Relaxed structures: V4GaGe

Biaxial strain was applied to V4GaGe in the (001) plane. Positive strain is tensile. Indices refer to the conventional cell of the ordered crystal (P4/mmm). The atoms and the rest of the lattice relaxed, so that the only stress is the imposed one.

V4GaGe (P4/mmm), relaxed in AM05 (VASP):
{"group": "P4/mmm", "cell": {"a": 3.131, "c": 8.169}, "sites": [["Ga", "1a", 0, 0, 0], ["Ge", "1d", 0.5, 0.5, 0.5], ["V", "2g", 0, 0, 0.3286], ["V", "2h", 0.5, 0.5, 0.1784]]}

V4GaGe (P4/mmm), relaxed in mBEEF (VASP):
{"group": "P4/mmm", "cell": {"a": 3.144, "c": 8.192}, "sites": [["Ga", "1a", 0, 0, 0], ["Ge", "1d", 0.5, 0.5, 0.5], ["V", "2g", 0, 0, 0.3288], ["V", "2h", 0.5, 0.5, 0.1817]]}

V4GaGe (P4/mmm), relaxed in LDA (SIESTA):
{"group": "P4/mmm", "cell": {"a": 3.112, "c": 8.114}, "sites": [["Ga", "1a", 0, 0, 0], ["Ge", "1d", 0.5, 0.5, 0.5], ["V", "2g", 0, 0, 0.328], ["V", "2h", 0.5, 0.5, 0.1784]]}

V4GaGe (P4/mmm), -2% biaxial strain in the (001) plane, relaxed in r2SCAN (our DFT code):
{"group": "P4/mmm", "cell": {"a": 3.09, "c": 8.324}, "sites": [["Ga", "1a", 0, 0, 0], ["Ge", "1d", 0.5, 0.5, 0.5], ["V", "2g", 0, 0, 0.3282], ["V", "2h", 0.5, 0.5, 0.1807]]}

V4GaGe (P4/mmm), -2% biaxial strain in the (001) plane, relaxed in PBEsol (our DFT code):
{"group": "P4/mmm", "cell": {"a": 3.07, "c": 8.289}, "sites": [["Ga", "1a", 0, 0, 0], ["Ge", "1d", 0.5, 0.5, 0.5], ["V", "2g", 0, 0, 0.3275], ["V", "2h", 0.5, 0.5, 0.1808]]}

V4GaGe (P4/mmm), -2% biaxial strain in the (001) plane, relaxed in AM05 (VASP):
{"group": "P4/mmm", "cell": {"a": 3.069, "c": 8.301}, "sites": [["Ga", "1a", 0, 0, 0], ["Ge", "1d", 0.5, 0.5, 0.5], ["V", "2g", 0, 0, 0.3272], ["V", "2h", 0.5, 0.5, 0.1806]]}

V4GaGe (P4/mmm), -2% biaxial strain in the (001) plane, relaxed in mBEEF (VASP):
{"group": "P4/mmm", "cell": {"a": 3.081, "c": 8.292}, "sites": [["Ga", "1a", 0, 0, 0], ["Ge", "1d", 0.5, 0.5, 0.5], ["V", "2g", 0, 0, 0.3283], ["V", "2h", 0.5, 0.5, 0.1821]]}

V4GaGe (P4/mmm), -2% biaxial strain in the (001) plane, relaxed in HSE06 (our DFT code):
{"group": "P4/mmm", "cell": {"a": 3.075, "c": 8.324}, "sites": [["Ga", "1a", 0, 0, 0], ["Ge", "1d", 0.5, 0.5, 0.5], ["V", "2g", 0, 0, 0.3273], ["V", "2h", 0.5, 0.5, 0.1847]]}

V4GaGe (P4/mmm), -1% biaxial strain in the (001) plane, relaxed in r2SCAN (our DFT code):
{"group": "P4/mmm", "cell": {"a": 3.121, "c": 8.258}, "sites": [["Ga", "1a", 0, 0, 0], ["Ge", "1d", 0.5, 0.5, 0.5], ["V", "2g", 0, 0, 0.3288], ["V", "2h", 0.5, 0.5, 0.1797]]}

V4GaGe (P4/mmm), -1% biaxial strain in the (001) plane, relaxed in PBEsol (our DFT code):
{"group": "P4/mmm", "cell": {"a": 3.102, "c": 8.221}, "sites": [["Ga", "1a", 0, 0, 0], ["Ge", "1d", 0.5, 0.5, 0.5], ["V", "2g", 0, 0, 0.3282], ["V", "2h", 0.5, 0.5, 0.1797]]}

V4GaGe (P4/mmm), -1% biaxial strain in the (001) plane, relaxed in AM05 (VASP):
{"group": "P4/mmm", "cell": {"a": 3.1, "c": 8.233}, "sites": [["Ga", "1a", 0, 0, 0], ["Ge", "1d", 0.5, 0.5, 0.5], ["V", "2g", 0, 0, 0.3279], ["V", "2h", 0.5, 0.5, 0.1796]]}

V4GaGe (P4/mmm), -1% biaxial strain in the (001) plane, relaxed in mBEEF (VASP):
{"group": "P4/mmm", "cell": {"a": 3.112, "c": 8.238}, "sites": [["Ga", "1a", 0, 0, 0], ["Ge", "1d", 0.5, 0.5, 0.5], ["V", "2g", 0, 0, 0.3286], ["V", "2h", 0.5, 0.5, 0.1819]]}

V4GaGe (P4/mmm), -1% biaxial strain in the (001) plane, relaxed in HSE06 (our DFT code):
{"group": "P4/mmm", "cell": {"a": 3.107, "c": 8.249}, "sites": [["Ga", "1a", 0, 0, 0], ["Ge", "1d", 0.5, 0.5, 0.5], ["V", "2g", 0, 0, 0.3283], ["V", "2h", 0.5, 0.5, 0.1832]]}

V4GaGe (P4/mmm), +1% biaxial strain in the (001) plane, relaxed in r2SCAN (our DFT code):
{"group": "P4/mmm", "cell": {"a": 3.184, "c": 8.137}, "sites": [["Ga", "1a", 0, 0, 0], ["Ge", "1d", 0.5, 0.5, 0.5], ["V", "2g", 0, 0, 0.33], ["V", "2h", 0.5, 0.5, 0.1776]]}

V4GaGe (P4/mmm), +1% biaxial strain in the (001) plane, relaxed in PBEsol (our DFT code):
{"group": "P4/mmm", "cell": {"a": 3.164, "c": 8.096}, "sites": [["Ga", "1a", 0, 0, 0], ["Ge", "1d", 0.5, 0.5, 0.5], ["V", "2g", 0, 0, 0.3296], ["V", "2h", 0.5, 0.5, 0.1773]]}

V4GaGe (P4/mmm), +1% biaxial strain in the (001) plane, relaxed in AM05 (VASP):
{"group": "P4/mmm", "cell": {"a": 3.163, "c": 8.109}, "sites": [["Ga", "1a", 0, 0, 0], ["Ge", "1d", 0.5, 0.5, 0.5], ["V", "2g", 0, 0, 0.3293], ["V", "2h", 0.5, 0.5, 0.1773]]}

V4GaGe (P4/mmm), +1% biaxial strain in the (001) plane, relaxed in mBEEF (VASP):
{"group": "P4/mmm", "cell": {"a": 3.175, "c": 8.093}, "sites": [["Ga", "1a", 0, 0, 0], ["Ge", "1d", 0.5, 0.5, 0.5], ["V", "2g", 0, 0, 0.3288], ["V", "2h", 0.5, 0.5, 0.1736]]}

V4GaGe (P4/mmm), +1% biaxial strain in the (001) plane, relaxed in HSE06 (our DFT code):
{"group": "P4/mmm", "cell": {"a": 3.169, "c": 8.116}, "sites": [["Ga", "1a", 0, 0, 0], ["Ge", "1d", 0.5, 0.5, 0.5], ["V", "2g", 0, 0, 0.33], ["V", "2h", 0.5, 0.5, 0.1805]]}

V4GaGe (P4/mmm), +2% biaxial strain in the (001) plane, relaxed in r2SCAN (our DFT code):
{"group": "P4/mmm", "cell": {"a": 3.216, "c": 8.078}, "sites": [["Ga", "1a", 0, 0, 0], ["Ge", "1d", 0.5, 0.5, 0.5], ["V", "2g", 0, 0, 0.331], ["V", "2h", 0.5, 0.5, 0.1761]]}

V4GaGe (P4/mmm), +2% biaxial strain in the (001) plane, relaxed in PBEsol (our DFT code):
{"group": "P4/mmm", "cell": {"a": 3.196, "c": 8.038}, "sites": [["Ga", "1a", 0, 0, 0], ["Ge", "1d", 0.5, 0.5, 0.5], ["V", "2g", 0, 0, 0.3304], ["V", "2h", 0.5, 0.5, 0.1761]]}

V4GaGe (P4/mmm), +2% biaxial strain in the (001) plane, relaxed in AM05 (VASP):
{"group": "P4/mmm", "cell": {"a": 3.194, "c": 8.053}, "sites": [["Ga", "1a", 0, 0, 0], ["Ge", "1d", 0.5, 0.5, 0.5], ["V", "2g", 0, 0, 0.3301], ["V", "2h", 0.5, 0.5, 0.1762]]}

V4GaGe (P4/mmm), +2% biaxial strain in the (001) plane, relaxed in mBEEF (VASP):
{"group": "P4/mmm", "cell": {"a": 3.207, "c": 8.047}, "sites": [["Ga", "1a", 0, 0, 0], ["Ge", "1d", 0.5, 0.5, 0.5], ["V", "2g", 0, 0, 0.3293], ["V", "2h", 0.5, 0.5, 0.1731]]}

V4GaGe (P4/mmm), +2% biaxial strain in the (001) plane, relaxed in HSE06 (our DFT code):
{"group": "P4/mmm", "cell": {"a": 3.201, "c": 8.054}, "sites": [["Ga", "1a", 0, 0, 0], ["Ge", "1d", 0.5, 0.5, 0.5], ["V", "2g", 0, 0, 0.3307], ["V", "2h", 0.5, 0.5, 0.179]]}

V4GaGe (P4/mmm), +2% biaxial strain in the (001) plane, relaxed in LDA (SIESTA):
{"group": "P4/mmm", "cell": {"a": 3.174, "c": 7.988}, "sites": [["Ga", "1a", 0, 0, 0], ["Ge", "1d", 0.5, 0.5, 0.5], ["V", "2g", 0, 0, 0.3298], ["V", "2h", 0.5, 0.5, 0.1757]]}

V4GaGe (P4/mmm), +2% biaxial strain in the (001) plane, other dimensions held, relaxed in r2SCAN (our DFT code):
{"group": "P4/mmm", "cell": {"a": 3.216, "c": 8.196}, "sites": [["Ga", "1a", 0, 0, 0], ["Ge", "1d", 0.5, 0.5, 0.5], ["V", "2g", 0, 0, 0.33], ["V", "2h", 0.5, 0.5, 0.1783]]}

V4GaGe (P4/mmm), +2% biaxial strain in the (001) plane, other dimensions held, relaxed in PBEsol (our DFT code):
{"group": "P4/mmm", "cell": {"a": 3.196, "c": 8.157}, "sites": [["Ga", "1a", 0, 0, 0], ["Ge", "1d", 0.5, 0.5, 0.5], ["V", "2g", 0, 0, 0.3295], ["V", "2h", 0.5, 0.5, 0.1781]]}

V4GaGe (P4/mmm), +2% biaxial strain in the (001) plane, other dimensions held, relaxed in AM05 (VASP):
{"group": "P4/mmm", "cell": {"a": 3.194, "c": 8.169}, "sites": [["Ga", "1a", 0, 0, 0], ["Ge", "1d", 0.5, 0.5, 0.5], ["V", "2g", 0, 0, 0.3292], ["V", "2h", 0.5, 0.5, 0.1781]]}

V4GaGe (P4/mmm), +2% biaxial strain in the (001) plane, other dimensions held, relaxed in mBEEF (VASP):
{"group": "P4/mmm", "cell": {"a": 3.207, "c": 8.193}, "sites": [["Ga", "1a", 0, 0, 0], ["Ge", "1d", 0.5, 0.5, 0.5], ["V", "2g", 0, 0, 0.3295], ["V", "2h", 0.5, 0.5, 0.1811]]}

V4GaGe (P4/mmm), +2% biaxial strain in the (001) plane, other dimensions held, relaxed in HSE06 (our DFT code):
{"group": "P4/mmm", "cell": {"a": 3.201, "c": 8.179}, "sites": [["Ga", "1a", 0, 0, 0], ["Ge", "1d", 0.5, 0.5, 0.5], ["V", "2g", 0, 0, 0.3298], ["V", "2h", 0.5, 0.5, 0.1815]]}
